Computed properties of Li2CdNb2O7 (I4/mmm)

Li2CdNb2O7 was built from Li2SrNb2O7 (I4/mmm) by replacing Sr by Cd.

How was it computed?
The geometry is from PBE (VASP, 520 eV cutoff) under symmetry constraints. Values from the machine-learned potential MACE-MPA-0 follow a separate relaxation.

Computing times, on virtual CPUs of a shared server
Method | k-points | One run
PBE (VASP) | 6×6×6 | 2.7 min on 1 CPU
MACE-MPA-0 | n/a | under 1 s on 1 CPU
One run is the wall time to compute the 12-atom cell from scratch, at fixed geometry with those k-points, plus any analysis of its bands, orbitals and charges, which differs between methods.

A machine-learned potential finds that this structure, once disturbed, distorts and gains at least 82 meV per atom. In PBE, the conduction edge lies off the points of symmetry and was only roughly located, which at times puts the electron mass 10% or more off.

Where are the atoms?
data_Li2CdNb2O7
_symmetry_space_group_name_H-M 'I4/mmm'
_symmetry_Int_Tables_number 139
_cell_length_a 3.954
_cell_length_b 3.954
_cell_length_c 18.288
_cell_angle_alpha 90
_cell_angle_beta 90
_cell_angle_gamma 90
loop_
_atom_site_label
_atom_site_fract_x
_atom_site_fract_y
_atom_site_fract_z
Li1 0 0.5 0.25
O1 0 0.5 0.1028
O2 0 0 0.2835
O3 0 0 0.5
Cd1 0 0 0
Nb1 0 0 0.3868

Li has 4 O at 2.07 Å; Nb has 6 O at 1.89 to 2.07 Å.

What does the calculation predict?
Property | PBE | MACE-MPA-0
Band gap (eV) | 1.70 | n/a
Formation energy (eV/atom) | −2.263 | −2.300
Volume per atom (Å³) | 11.91 | 12.33
Harmonic-mean electron mass (m_e) | 0.449 | n/a

In PBE the gap is indirect; the valence edge is mainly O p; the conduction edge is mainly Nb d.

What is known of its stability?
At 0 K, MACE-MPA-0 finds it unstable, with imaginary vibration at the zone centre (down to 117i cm⁻¹).